Relaxed structures: Ta2O5

In Ta2O5, every Ta atom was replaced by V or Nb. Each began in the structure of Ta2O5, and the atoms and the lattice relaxed within its symmetry.

V2O5 (Pbam), relaxed in r2SCAN (VASP):
{"group": "Pbam", "cell": {"a": 4.861, "b": 12.109, "c": 3.231}, "sites": [["O", "2b", 0, 0, 0.5], ["O", "4g", 0.2147, 0.3723, 0], ["O", "4h", 0.1567, 0.2087, 0.5], ["V", "4h", 0.1276, 0.8626, 0.5]]}

V2O5 (Pbam), held on the lattice of Ta2O5, relaxed in r2SCAN (VASP):
{"group": "Pbam", "cell": {"a": 5.643, "b": 12.022, "c": 3.569}, "sites": [["O", "2b", 0, 0, 0.5], ["O", "4g", 0.157, 0.855, 0], ["O", "4h", 0.1798, 0.2153, 0.5], ["V", "4h", 0.069, 0.854, 0.5]]}

V2O5 (Pbam), held on the lattice of Ta2O5, relaxed in PBEsol (VASP):
{"group": "Pbam", "cell": {"a": 5.703, "b": 11.958, "c": 3.572}, "sites": [["O", "2b", 0, 0, 0.5], ["O", "4g", 0.1541, 0.8545, 0], ["O", "4h", 0.1748, 0.218, 0.5], ["V", "4h", 0.0697, 0.8532, 0.5]]}
